Relaxed structures from a DFT study of Mo on Ge's site in GeSe2 (I-42d)

They can include metastable forms and reference structures, such as a clean host or a free molecule. Learned potentials proposed many of the starting structures, and made any amorphous part.

A periodic cell (Ge15MoSe32, charge +2), relaxed in HSE06:
48
Lattice="-11.5864 0 0 0 -11.5864 0 -5.7932 -5.7932 9.6418" pbc="T T T"
Ge -5.792 -11.587 0.02
Mo -11.575 -0.017 0.011
Se -1.445 -7.281 1.148
Se -10.142 -4.332 1.146
Se -10.21 -10.125 1.169
Se -4.358 -10.145 1.207
Se -7.225 -7.249 1.199
Se -4.383 -4.339 1.205
Se -7.238 -1.439 1.196
Se -1.382 -1.445 1.199
Ge -5.787 -8.678 2.398
Ge -5.808 -2.891 2.401
Ge -11.65 -8.608 2.492
Ge -11.53 -3.006 2.478
Se -10.165 -13.07 3.641
Se -4.346 -13.032 3.586
Se -7.245 -10.108 3.595
Se -4.327 -7.262 3.604
Se -10.144 -7.234 3.635
Se -13.107 -4.358 3.563
Se -7.251 -4.315 3.616
Se -13.003 -10.123 3.661
Ge -8.666 -14.468 4.836
Ge -2.91 -14.458 4.787
Ge -8.678 -8.697 4.819
Ge -2.91 -8.695 4.825
Se -13.059 -13.056 6.019
Se -10.11 -10.129 6.021
Se -4.332 -10.13 6.04
Se -13.016 -7.281 6.045
Se -7.259 -7.209 5.998
Se -4.322 -4.374 5.965
Se -10.136 -4.304 6.046
Se -7.255 -13.048 6.064
Ge -14.377 -5.72 7.126
Ge -14.482 -11.598 7.224
Ge -8.694 -11.575 7.241
Ge -8.767 -5.841 7.17
Se -15.937 -13.029 8.424
Se -10.132 -12.999 8.443
Se -13.042 -10.167 8.424
Se -7.226 -10.147 8.431
Se -7.214 -16.003 8.468
Se -13.054 -15.934 8.48
Se -15.906 -7.155 8.467
Se -10.097 -7.234 8.494
Ge -11.597 -11.582 9.64
Ge -5.794 -11.596 9.611

A periodic cell (Ge15MoSe32, charge +1, net moment 1 μB), relaxed in HSE06:
48
Lattice="-11.5864 0 0 0 -11.5864 0 -5.7932 -5.7932 9.6418" pbc="T T T"
Ge -5.802 -11.579 0.02
Mo -0.003 -0.014 0
Se -10.209 -10.172 1.239
Se -4.362 -10.151 1.222
Se -7.211 -7.253 1.201
Se -1.434 -7.253 1.159
Se -10.147 -4.348 1.161
Se -4.385 -4.337 1.205
Se -7.234 -1.438 1.213
Se -1.39 -1.447 1.232
Ge -5.78 -8.68 2.418
Ge -11.559 -2.984 2.446
Ge -5.806 -2.891 2.415
Ge -11.616 -8.618 2.454
Se -10.154 -13.081 3.617
Se -4.34 -13.039 3.594
Se -13.008 -10.095 3.646
Se -7.225 -10.109 3.626
Se -10.129 -7.223 3.618
Se -4.333 -7.248 3.619
Se -13.068 -4.369 3.603
Se -7.237 -4.323 3.634
Ge -8.684 -14.48 4.83
Ge -8.694 -8.688 4.806
Ge -2.902 -8.683 4.831
Ge -2.897 -2.886 4.788
Se -13.054 -13.045 6.006
Se -7.267 -13.04 6.04
Se -10.116 -10.136 6.01
Se -4.32 -10.147 6.023
Se -13.018 -7.264 6.029
Se -7.292 -7.218 6.011
Se -4.295 -4.365 5.991
Se -10.147 -4.313 6.031
Ge -14.477 -11.602 7.222
Ge -8.693 -11.572 7.232
Ge -14.402 -5.758 7.184
Ge -8.763 -5.813 7.199
Se -7.214 -15.99 8.421
Se -15.938 -13.029 8.417
Se -10.128 -13.001 8.441
Se -13.043 -10.166 8.427
Se -7.223 -10.142 8.415
Se -15.948 -7.171 8.391
Se -13.041 -15.926 8.47
Se -10.131 -7.225 8.481
Ge -11.593 -11.583 9.636
Ge -5.791 -11.589 9.606

A periodic cell (Ge15MoSe32, net moment 2 μB), relaxed in HSE06:
48
Lattice="-11.5864 0 0 0 -11.5864 0 -5.7932 -5.7932 9.6418" pbc="T T T"
Ge -5.798 -11.58 0.007
Ge -5.796 -5.791 0.004
Mo -0.006 -0.01 0.003
Se -4.365 -10.151 1.224
Se -10.143 -10.075 1.166
Se -7.217 -7.254 1.201
Se -1.421 -7.244 1.205
Se -10.168 -4.356 1.202
Se -4.369 -4.337 1.2
Se -1.457 -1.526 1.169
Se -7.224 -1.443 1.208
Ge -11.555 -8.651 2.424
Ge -5.787 -8.688 2.417
Ge -11.624 -2.948 2.417
Ge -5.797 -2.892 2.409
Se -10.159 -13.071 3.564
Se -4.344 -13.063 3.62
Se -13 -10.104 3.603
Se -4.324 -7.266 3.608
Se -7.244 -4.311 3.618
Se -7.229 -10.092 3.651
Se -10.139 -7.224 3.657
Se -13.051 -4.363 3.655
Ge -8.708 -14.468 4.802
Ge -14.459 -8.694 4.811
Ge -8.687 -8.664 4.838
Ge -2.91 -2.913 4.828
Se -13.056 -13.053 6.022
Se -7.276 -13.036 6.012
Se -10.118 -10.13 6.02
Se -4.309 -10.147 5.998
Se -13.008 -7.246 5.985
Se -4.314 -4.371 6.046
Se -10.152 -4.323 5.986
Se -7.273 -7.213 6.051
Ge -14.482 -11.596 7.216
Ge -8.694 -11.581 7.22
Ge -14.437 -5.821 7.208
Ge -8.726 -5.75 7.213
Se -13.027 -15.954 8.426
Se -15.94 -13.012 8.419
Se -10.132 -13.001 8.443
Se -13.044 -10.173 8.434
Se -7.233 -10.164 8.417
Se -10.139 -7.194 8.432
Se -7.3 -15.929 8.478
Se -15.857 -7.23 8.465
Ge -5.797 -11.59 9.633

A periodic cell (Ge15MoSe32, charge -1, net moment 1 μB), relaxed in HSE06:
48
Lattice="-11.5864 0 0 0 -11.5864 0 -5.7932 -5.7932 9.6418" pbc="T T T"
Mo -11.583 -11.586 0.005
Ge -5.786 -11.571 0.006
Ge -5.789 -5.785 0.001
Se -10.133 -10.084 1.176
Se -4.363 -10.149 1.248
Se -7.201 -7.251 1.204
Se -1.403 -7.207 1.231
Se -10.17 -4.359 1.216
Se -4.374 -4.325 1.204
Se -1.449 -1.511 1.173
Se -7.211 -1.427 1.227
Ge -5.778 -8.682 2.439
Ge -11.501 -8.631 2.414
Ge -11.655 -2.942 2.405
Ge -5.793 -2.881 2.431
Se -10.154 -13.071 3.543
Se -4.33 -13.066 3.641
Se -12.987 -10.088 3.573
Se -4.319 -7.251 3.62
Se -7.233 -4.311 3.634
Se -7.222 -10.081 3.673
Se -10.118 -7.181 3.69
Se -13.02 -4.379 3.701
Ge -8.724 -14.464 4.795
Ge -14.43 -8.69 4.794
Ge -8.676 -8.628 4.849
Ge -14.483 -2.932 4.844
Se -12.986 -7.24 5.948
Se -13.057 -13.036 6.022
Se -7.287 -13.025 6.001
Se -10.101 -10.116 6.021
Se -4.287 -10.135 5.996
Se -10.16 -4.321 5.971
Se -7.281 -7.199 6.094
Se -4.28 -4.369 6.088
Ge -14.479 -11.588 7.224
Ge -8.682 -11.567 7.225
Ge -14.412 -5.858 7.248
Ge -8.72 -5.7 7.253
Se -13.002 -15.941 8.429
Se -15.937 -13.014 8.416
Se -10.121 -12.996 8.444
Se -13.039 -10.16 8.442
Se -7.22 -10.145 8.414
Se -10.147 -7.19 8.425
Se -7.293 -15.908 8.502
Se -15.872 -7.231 8.456
Ge -5.788 -11.581 9.633

A periodic cell (Ge15MoSe32, charge -2, net moment 2 μB), relaxed in HSE06:
48
Lattice="-11.5864 0 0 0 -11.5864 0 -5.7932 -5.7932 9.6418" pbc="T T T"
Ge -5.777 -5.694 0.038
Se -1.261 -1.356 0.894
Se -10.131 -10.063 1.068
Se -4.381 -9.995 1.112
Se -1.43 -7.226 1.076
Se -7.252 -7.175 1.168
Se -10.176 -4.462 1.234
Se -4.312 -4.317 1.269
Se -7.098 -1.381 1.272
Ge -11.585 -8.661 2.289
Ge -11.648 -2.857 2.265
Ge -5.854 -8.654 2.372
Ge -5.621 -2.745 2.504
Se -10.059 -13.045 3.392
Se -13.039 -10.115 3.462
Se -4.333 -7.257 3.525
Se -4.138 -12.958 3.622
Se -7.288 -10.061 3.628
Se -10.21 -7.237 3.603
Se -7.112 -4.212 3.645
Se -13.003 -4.142 3.641
Ge -2.855 -8.68 4.711
Ge -8.722 -2.857 4.732
Ge -8.738 -8.623 4.821
Ge -14.552 -14.523 5.161
Se -13.057 -7.125 5.794
Se -10.181 -4.351 5.83
Se -12.948 -12.772 5.887
Se -7.314 -13.009 5.984
Se -10.15 -10.104 6.01
Se -4.263 -10.022 6.028
Se -7.293 -7.161 6.001
Se -4.89 -4.983 6.918
Ge -14.367 -11.483 7.179
Ge -8.7 -11.54 7.201
Ge -8.749 -5.671 7.187
Ge -14.5 -6.146 7.413
Se -13.053 -16.051 8.307
Se -15.881 -12.96 8.27
Se -7.189 -10.125 8.346
Se -10.191 -7.181 8.315
Se -10.113 -12.927 8.482
Se -13.045 -10.052 8.534
Se -7.596 -15.861 8.633
Se -15.493 -7.554 8.969
Mo -5.547 -5.689 9.2
Ge -5.757 -11.588 9.54
Ge -11.552 -17.334 9.595

A periodic cell (Ge15MoSe32, charge -3, net moment 1 μB), relaxed in HSE06:
48
Lattice="-11.5864 0 0 0 -11.5864 0 -5.7932 -5.7932 9.6418" pbc="T T T"
Ge -5.781 -5.692 0.032
Se -10.103 -10.131 0.933
Se -1.255 -1.374 0.866
Se -4.385 -10.004 1.081
Se -1.409 -7.222 1.118
Se -7.255 -7.182 1.152
Se -10.188 -4.45 1.268
Se -4.326 -4.317 1.281
Se -7.118 -1.379 1.273
Ge -11.49 -8.675 2.289
Ge -11.675 -2.835 2.282
Ge -5.863 -8.673 2.353
Ge -5.638 -2.737 2.509
Se -10.068 -13.037 3.417
Se -13.059 -10.106 3.419
Se -4.358 -7.279 3.518
Se -4.149 -12.951 3.619
Se -7.318 -10.049 3.616
Se -10.183 -7.183 3.678
Se -7.126 -4.201 3.658
Se -12.999 -4.13 3.684
Ge -2.853 -8.703 4.685
Ge -8.729 -14.43 4.756
Ge -8.721 -8.581 4.851
Ge -14.551 -14.5 5.19
Se -13.055 -7.135 5.73
Se -12.941 -12.743 5.906
Se -10.173 -4.336 5.864
Se -7.304 -12.987 5.985
Se -10.138 -10.099 6.006
Se -4.275 -10.029 6.019
Se -7.265 -7.159 6.058
Se -4.882 -4.997 6.888
Ge -14.38 -11.464 7.187
Ge -8.691 -11.527 7.209
Ge -8.736 -5.659 7.233
Ge -14.516 -6.188 7.389
Se -13.07 -16.082 8.293
Se -15.887 -12.939 8.29
Se -10.21 -7.198 8.303
Se -7.196 -10.113 8.366
Se -10.104 -12.921 8.489
Se -7.55 -15.844 8.627
Se -13.057 -10.037 8.553
Se -15.509 -7.64 8.882
Mo -5.525 -5.727 9.17
Ge -5.771 -11.578 9.576
Ge -11.565 -5.763 9.579

A periodic cell (Ge15MoSe32, charge -4, net moment 2 μB), relaxed in HSE06:
48
Lattice="-11.5864 0 0 0 -11.5864 0 -5.7932 -5.7932 9.6418" pbc="T T T"
Ge -5.808 -5.866 0.003
Ge -11.49 -5.655 0.068
Ge -5.703 -0.063 0.082
Mo -11.423 -0.323 0.495
Se -10.235 -9.595 0.69
Se -1.688 -1.824 0.942
Se -4.359 -4.369 1.121
Se -7.188 -7.337 1.182
Se -4.355 -10.217 1.338
Se -1.383 -7.052 1.253
Se -7.156 -1.525 1.268
Se -10.25 -4.26 1.462
Ge -11.485 -8.558 2.328
Ge -5.757 -3.011 2.472
Ge -11.895 -2.803 2.639
Se -10.547 -12.232 2.688
Ge -5.787 -8.719 2.659
Se -7.645 -10.25 3.377
Se -4.043 -6.993 3.479
Se -12.918 -10.003 3.575
Se -4.31 -13.172 3.678
Se -13.375 -4.637 3.688
Se -10.198 -7.217 3.794
Se -7.081 -4.369 3.793
Ge -8.8 -14.347 4.607
Ge -14.353 -8.496 4.723
Ge -8.753 -8.785 4.816
Ge -2.978 -3.09 4.926
Se -4.232 -10.033 5.821
Se -13.07 -13.088 5.937
Se -7.25 -7.41 6.038
Se -9.946 -4.43 6.029
Se -7.202 -13.214 6.144
Se -10.087 -10.248 6.123
Se -12.957 -7.259 6.162
Se -4.364 -4.324 6.388
Ge -14.44 -11.499 7.085
Ge -8.558 -11.69 7.234
Ge -8.593 -5.849 7.319
Ge -14.441 -5.866 7.376
Se -15.846 -12.852 8.383
Se -12.948 -10.172 8.357
Se -7.207 -10.155 8.422
Se -10.191 -7.29 8.366
Se -10.09 -13.042 8.464
Se -12.988 -16.018 8.563
Se -15.801 -7.335 8.614
Se -7.096 -16.228 8.672

A periodic cell (Ge15MoSe32), relaxed in HSE06:
48
Lattice="-11.5864 0 0 0 -11.5864 0 -5.7932 -5.7932 9.6418" pbc="T T T"
Ge -5.796 -11.571 0.033
Mo -11.581 -0.001 0.003
Se -4.351 -10.153 1.246
Se -7.193 -7.256 1.203
Se -1.426 -7.215 1.189
Se -10.144 -4.348 1.169
Se -4.375 -4.333 1.211
Se -7.222 -1.431 1.239
Se -1.384 -1.427 1.248
Se -10.195 -10.175 1.26
Ge -5.769 -8.679 2.437
Ge -11.562 -8.601 2.434
Ge -11.591 -2.972 2.423
Ge -5.799 -2.893 2.432
Se -10.143 -13.093 3.591
Se -4.327 -13.053 3.613
Se -13 -10.057 3.625
Se -4.329 -7.238 3.632
Se -7.217 -10.086 3.658
Se -10.115 -7.183 3.651
Se -13.028 -4.378 3.657
Se -7.225 -4.32 3.659
Ge -8.703 -14.483 4.833
Ge -14.467 -8.674 4.834
Ge -8.693 -8.652 4.823
Ge -14.464 -2.902 4.808
Se -13.035 -13.029 6.001
Se -7.27 -13.027 6.018
Se -10.117 -10.125 6.007
Se -4.315 -10.133 6.025
Se -12.991 -7.245 5.987
Se -7.293 -7.21 6.046
Se -4.255 -4.359 6.035
Se -10.159 -4.315 6.024
Ge -14.473 -11.596 7.209
Ge -8.687 -11.562 7.218
Ge -14.386 -5.8 7.227
Ge -8.745 -5.767 7.236
Se -7.202 -15.967 8.425
Se -15.938 -13.009 8.411
Se -10.122 -12.989 8.437
Se -13.042 -10.169 8.433
Se -7.217 -10.137 8.403
Se -15.957 -7.172 8.378
Se -13.012 -15.92 8.469
Se -10.139 -7.205 8.479
Ge -11.583 -11.577 9.641
Ge -5.791 -11.577 9.616

A periodic cell (Ge15MoSe32, charge -2), relaxed in HSE06:
48
Lattice="-11.5864 0 0 0 -11.5864 0 -5.7932 -5.7932 9.6418" pbc="T T T"
Ge -11.552 -5.824 0.009
Ge -5.81 -11.61 0.056
Mo -11.482 -0.235 0.308
Se -1.717 -1.759 0.724
Se -4.318 -4.325 1.143
Se -10.069 -9.945 1.229
Se -7.158 -7.25 1.224
Se -4.37 -10.185 1.282
Se -1.421 -7.185 1.256
Se -10.262 -4.345 1.292
Se -7.189 -1.467 1.325
Ge -11.949 -2.938 2.23
Ge -11.501 -8.58 2.442
Ge -5.755 -8.682 2.468
Ge -5.743 -2.968 2.465
Se -10.792 -12.505 2.617
Se -4.228 -13.114 3.597
Se -12.952 -10.071 3.626
Se -4.293 -7.24 3.629
Se -7.179 -10.078 3.715
Se -10.129 -7.182 3.78
Se -12.984 -4.4 3.812
Se -7.066 -4.345 3.761
Ge -8.808 -2.738 4.529
Ge -14.418 -8.666 4.824
Ge -8.664 -8.651 4.898
Ge -14.486 -2.97 4.893
Se -10.029 -10.258 5.985
Se -4.258 -10.15 6.006
Se -13.015 -7.221 6.043
Se -10.014 -4.331 5.981
Se -7.215 -13.232 6.089
Se -13.042 -13.086 6.074
Se -4.343 -4.365 6.134
Se -7.291 -7.281 6.218
Ge -8.571 -11.712 7.172
Ge -14.437 -11.588 7.247
Ge -14.453 -5.807 7.294
Ge -8.681 -5.673 7.339
Se -10.115 -13.046 8.409
Se -7.188 -10.24 8.389
Se -10.253 -7.186 8.36
Se -13.06 -15.951 8.543
Se -15.851 -13.026 8.471
Se -13.007 -10.172 8.481
Se -15.851 -7.274 8.505
Se -7.16 -16.1 8.778
Ge -11.519 -11.61 9.633

A periodic cell (Ge15MoSe32, charge -4), relaxed in HSE06:
48
Lattice="-11.5864 0 0 0 -11.5864 0 -5.7932 -5.7932 9.6418" pbc="T T T"
Ge -11.552 -5.729 0.143
Mo -11.525 -0.35 0.467
Se -10.128 -9.741 0.819
Se -1.865 -1.764 0.881
Se -7.171 -7.259 1.143
Se -4.324 -10.207 1.201
Se -4.311 -4.334 1.166
Se -1.415 -7.159 1.318
Se -7.175 -1.475 1.282
Se -10.375 -4.281 1.535
Ge -11.449 -8.66 2.346
Ge -5.751 -8.72 2.347
Ge -5.753 -2.96 2.467
Ge -12.084 -2.784 2.48
Se -10.703 -12.421 2.666
Se -12.944 -10.18 3.467
Se -4.31 -7.3 3.538
Se -7.203 -10.107 3.583
Se -4.288 -13.125 3.656
Se -10.076 -7.235 3.698
Se -7.089 -4.334 3.747
Se -13.121 -4.429 3.989
Ge -8.764 -14.289 4.618
Ge -14.345 -8.716 4.665
Ge -8.626 -8.68 4.837
Ge -14.603 -14.577 5.038
Se -12.902 -7.301 5.742
Se -4.254 -10.064 5.942
Se -9.966 -10.278 5.97
Se -9.946 -4.369 5.998
Se -13.111 -13.026 6.094
Se -7.244 -7.321 6.147
Se -7.135 -13.226 6.189
Se -4.407 -4.282 6.385
Ge -8.491 -11.673 7.209
Ge -14.463 -11.468 7.239
Ge -14.483 -6.037 7.263
Ge -8.622 -5.729 7.346
Se -10.226 -7.241 8.329
Se -10.095 -12.981 8.406
Se -12.947 -10.09 8.429
Se -13.038 -16.034 8.456
Se -7.171 -10.172 8.451
Se -15.796 -12.875 8.574
Se -7.091 -16.163 8.661
Se -15.988 -7.397 8.752
Ge -11.53 -11.568 9.621
Ge -11.585 -5.835 9.624

A periodic cell (Ge15MoSe32, charge -3, net moment 3 μB), relaxed in HSE06:
48
Lattice="-11.5864 0 0 0 -11.5864 0 -5.7932 -5.7932 9.6418" pbc="T T T"
Ge -5.772 -5.688 0.054
Se -10.14 -10.073 0.95
Se -1.328 -1.326 1.049
Se -4.407 -10.011 1.091
Se -1.379 -7.229 1.099
Se -7.247 -7.174 1.179
Se -10.215 -4.427 1.26
Se -4.305 -4.317 1.294
Se -7.085 -1.406 1.274
Ge -11.525 -8.747 2.236
Ge -11.709 -2.834 2.325
Ge -5.861 -8.673 2.376
Ge -5.605 -2.741 2.537
Se -10.063 -13.03 3.397
Se -13.063 -10.132 3.402
Se -4.338 -7.264 3.502
Se -10.21 -7.286 3.592
Se -7.129 -4.216 3.628
Se -4.168 -12.945 3.695
Se -7.278 -10.073 3.655
Se -13.004 -4.146 3.73
Ge -2.833 -8.681 4.672
Ge -8.729 -2.849 4.718
Ge -8.724 -8.621 4.85
Ge -14.481 -14.448 5.27
Se -13.055 -7.138 5.778
Se -10.182 -4.363 5.793
Se -12.867 -12.645 5.901
Se -7.324 -13.016 5.997
Se -10.142 -10.127 6.016
Se -4.237 -10.022 6
Se -7.271 -7.129 6.019
Se -4.866 -4.962 6.768
Ge -8.698 -11.55 7.229
Ge -14.34 -11.433 7.2
Ge -8.753 -5.641 7.192
Ge -14.558 -6.158 7.367
Se -13.083 -16.076 8.286
Se -15.842 -12.95 8.267
Se -10.192 -7.183 8.292
Se -7.186 -10.126 8.358
Se -10.103 -12.938 8.521
Se -7.623 -15.82 8.615
Se -13.05 -10.013 8.602
Se -15.482 -7.62 8.901
Mo -5.642 -5.804 9.078
Ge -5.735 -11.587 9.545
Ge -11.575 -5.763 9.567

A periodic cell (Ge15MoSe32, charge +2), relaxed in DD-RSH-CAM:
48
Lattice="-11.5864 0 0 0 -11.5864 0 -5.7932 -5.7932 9.6418" pbc="T T T"
Ge -5.796 -11.586 0.019
Mo -11.577 -0.017 0.008
Se -1.44 -7.282 1.148
Se -10.214 -10.137 1.171
Se -4.363 -10.144 1.202
Se -7.215 -7.249 1.201
Se -10.146 -4.332 1.151
Se -4.388 -4.339 1.207
Se -7.235 -1.44 1.195
Se -1.378 -1.438 1.2
Ge -5.784 -8.679 2.4
Ge -5.81 -2.892 2.402
Ge -11.648 -8.609 2.491
Ge -11.531 -3.005 2.48
Se -10.165 -13.075 3.643
Se -4.35 -13.033 3.582
Se -7.241 -10.106 3.596
Se -4.325 -7.263 3.605
Se -10.136 -7.24 3.624
Se -13.109 -4.354 3.56
Se -7.252 -4.311 3.618
Se -13.001 -10.113 3.667
Ge -8.664 -14.465 4.839
Ge -2.912 -14.454 4.782
Ge -8.679 -8.701 4.816
Ge -2.916 -8.696 4.83
Se -13.065 -13.058 6.018
Se -10.109 -10.129 6.02
Se -4.333 -10.135 6.04
Se -13.022 -7.284 6.05
Se -7.265 -7.21 5.993
Se -4.31 -4.375 5.963
Se -7.257 -13.044 6.066
Se -10.13 -4.3 6.051
Ge -14.377 -5.722 7.13
Ge -14.483 -11.599 7.223
Ge -8.695 -11.573 7.241
Ge -8.766 -5.842 7.168
Se -15.936 -13.025 8.428
Se -10.133 -12.995 8.441
Se -13.042 -10.173 8.42
Se -7.227 -10.152 8.434
Se -7.208 -16.007 8.463
Se -13.055 -15.933 8.479
Se -15.915 -7.153 8.465
Se -10.099 -7.226 8.493
Ge -11.595 -11.581 9.639
Ge -5.793 -11.594 9.614

A periodic cell (Ge15MoSe32, charge +1, net moment 1 μB), relaxed in DD-RSH-CAM:
48
Lattice="-11.5864 0 0 0 -11.5864 0 -5.7932 -5.7932 9.6418" pbc="T T T"
Ge -5.802 -11.58 0.019
Mo -0.002 -0.014 0.001
Se -10.214 -10.177 1.245
Se -4.369 -10.151 1.222
Se -7.207 -7.253 1.2
Se -1.432 -7.252 1.158
Se -10.149 -4.349 1.163
Se -4.389 -4.337 1.206
Se -7.229 -1.438 1.212
Se -1.385 -1.441 1.235
Ge -5.782 -8.678 2.418
Ge -11.617 -8.619 2.45
Ge -11.559 -2.981 2.443
Ge -5.806 -2.891 2.415
Se -10.153 -13.087 3.618
Se -4.34 -13.043 3.595
Se -13.008 -10.089 3.646
Se -7.224 -10.106 3.626
Se -4.332 -7.254 3.62
Se -10.129 -7.231 3.616
Se -13.066 -4.362 3.601
Se -7.236 -4.318 3.635
Ge -8.683 -14.48 4.832
Ge -14.489 -8.684 4.834
Ge -8.693 -8.689 4.805
Ge -2.897 -2.886 4.788
Se -13.058 -13.046 6.006
Se -7.27 -13.039 6.041
Se -10.113 -10.135 6.008
Se -4.32 -10.147 6.022
Se -13.025 -7.263 6.033
Se -7.297 -7.219 6.012
Se -4.291 -4.364 5.991
Se -10.142 -4.314 6.032
Ge -14.478 -11.601 7.218
Ge -8.694 -11.571 7.23
Ge -14.405 -5.757 7.186
Ge -8.761 -5.813 7.2
Se -7.208 -15.997 8.415
Se -15.936 -13.022 8.417
Se -10.127 -12.996 8.441
Se -13.043 -10.173 8.427
Se -7.223 -10.15 8.416
Se -15.952 -7.165 8.386
Se -13.04 -15.93 8.469
Se -10.13 -7.221 8.48
Ge -11.592 -11.583 9.637
Ge -5.79 -11.59 9.609

A periodic cell (Ge15MoSe32, net moment 2 μB), relaxed in DD-RSH-CAM:
48
Lattice="-11.5864 0 0 0 -11.5864 0 -5.7932 -5.7932 9.6418" pbc="T T T"
Ge -5.797 -11.58 0.008
Ge -5.796 -5.792 0.001
Mo -0.004 -0.01 0.003
Se -4.371 -10.151 1.226
Se -10.148 -10.076 1.178
Se -7.212 -7.253 1.2
Se -1.415 -7.24 1.204
Se -10.177 -4.358 1.203
Se -4.377 -4.337 1.2
Se -1.454 -1.525 1.178
Se -7.22 -1.443 1.207
Ge -11.558 -8.651 2.425
Ge -5.787 -8.686 2.418
Ge -11.622 -2.945 2.419
Ge -5.798 -2.891 2.41
Se -10.158 -13.074 3.568
Se -4.344 -13.067 3.622
Se -12.999 -10.102 3.604
Se -4.325 -7.269 3.608
Se -7.243 -4.309 3.617
Se -7.228 -10.088 3.651
Se -10.139 -7.23 3.654
Se -13.049 -4.36 3.651
Ge -8.706 -14.469 4.801
Ge -14.458 -8.694 4.809
Ge -8.687 -8.665 4.836
Ge -2.907 -2.913 4.825
Se -13.065 -13.052 6.023
Se -7.283 -13.034 6.012
Se -10.113 -10.13 6.02
Se -4.301 -10.147 5.997
Se -13.018 -7.246 5.989
Se -4.309 -4.37 6.043
Se -10.147 -4.324 5.987
Se -7.28 -7.213 6.051
Ge -14.482 -11.595 7.22
Ge -8.694 -11.58 7.223
Ge -14.438 -5.817 7.21
Ge -8.727 -5.751 7.214
Se -13.024 -15.958 8.427
Se -15.938 -13.013 8.417
Se -10.131 -12.999 8.442
Se -13.043 -10.174 8.436
Se -7.233 -10.166 8.417
Se -10.14 -7.192 8.432
Se -7.298 -15.933 8.466
Se -15.856 -7.228 8.455
Ge -5.795 -11.591 9.627

A periodic cell (Ge15MoSe32, charge -1, net moment 1 μB), relaxed in DD-RSH-CAM:
48
Lattice="-11.5864 0 0 0 -11.5864 0 -5.7932 -5.7932 9.6418" pbc="T T T"
Mo -11.58 -11.583 0.01
Ge -5.783 -11.57 0.011
Ge -5.789 -5.787 0.006
Se -10.126 -10.08 1.184
Se -7.205 -7.252 1.202
Se -1.406 -7.208 1.229
Se -10.172 -4.358 1.214
Se -4.375 -4.324 1.2
Se -1.452 -1.512 1.175
Se -7.206 -1.427 1.226
Se -4.367 -10.147 1.253
Ge -5.779 -8.676 2.435
Ge -11.507 -8.632 2.413
Ge -11.652 -2.939 2.404
Ge -5.793 -2.884 2.425
Se -10.15 -13.079 3.549
Se -4.328 -13.082 3.642
Se -12.994 -10.083 3.575
Se -4.316 -7.259 3.621
Se -7.232 -4.303 3.635
Se -7.225 -10.07 3.666
Se -10.113 -7.19 3.681
Se -13.023 -4.371 3.694
Ge -8.724 -14.469 4.802
Ge -14.43 -8.688 4.8
Ge -14.479 -2.934 4.85
Ge -8.679 -8.631 4.851
Se -13.055 -13.035 6.021
Se -7.29 -13.028 6.003
Se -10.103 -10.116 6.021
Se -4.282 -10.135 5.998
Se -12.99 -7.24 5.954
Se -10.162 -4.319 5.976
Se -7.287 -7.204 6.093
Se -4.286 -4.367 6.084
Ge -14.474 -11.587 7.22
Ge -8.685 -11.568 7.22
Ge -14.415 -5.851 7.244
Ge -8.72 -5.7 7.249
Se -12.998 -15.949 8.432
Se -15.937 -13 8.412
Se -10.118 -12.988 8.449
Se -13.038 -10.166 8.446
Se -7.22 -10.159 8.412
Se -10.148 -7.185 8.424
Se -7.289 -15.908 8.493
Se -15.869 -7.229 8.451
Ge -17.375 -11.583 9.638

A periodic cell (Ge15MoSe32, charge -2, net moment 2 μB), relaxed in DD-RSH-CAM:
48
Lattice="-11.5864 0 0 0 -11.5864 0 -5.7932 -5.7932 9.6418" pbc="T T T"
Ge -5.775 -5.694 0.031
Se -1.264 -1.359 0.897
Se -10.139 -10.063 1.073
Se -4.39 -9.995 1.117
Se -1.419 -7.229 1.075
Se -7.239 -7.174 1.167
Se -10.183 -4.462 1.233
Se -4.324 -4.316 1.268
Se -7.089 -1.382 1.275
Ge -11.586 -8.669 2.289
Ge -11.644 -2.851 2.262
Ge -5.855 -8.653 2.377
Ge -5.622 -2.746 2.507
Se -10.058 -13.046 3.394
Se -13.04 -10.114 3.462
Se -4.337 -7.26 3.529
Se -4.139 -12.963 3.624
Se -7.286 -10.06 3.63
Se -10.215 -7.244 3.597
Se -7.108 -4.214 3.646
Se -12.998 -4.136 3.635
Ge -2.856 -8.679 4.708
Ge -8.72 -2.86 4.726
Ge -8.739 -8.622 4.816
Ge -14.547 -14.523 5.154
Se -13.07 -7.122 5.798
Se -10.173 -4.352 5.828
Se -12.953 -12.773 5.893
Se -7.329 -13.005 5.982
Se -10.139 -10.103 6.01
Se -4.255 -10.025 6.023
Se -7.305 -7.158 6
Se -4.884 -4.981 6.915
Ge -14.368 -11.482 7.183
Ge -8.7 -11.539 7.208
Ge -8.75 -5.668 7.192
Ge -14.5 -6.144 7.42
Se -13.053 -16.054 8.31
Se -15.88 -12.957 8.271
Se -7.189 -10.126 8.348
Se -10.191 -7.175 8.318
Se -10.113 -12.93 8.481
Se -13.045 -10.054 8.533
Se -7.6 -15.855 8.625
Se -15.477 -7.555 8.969
Mo -5.549 -5.696 9.192
Ge -5.756 -11.587 9.536
Ge -11.552 -17.333 9.598
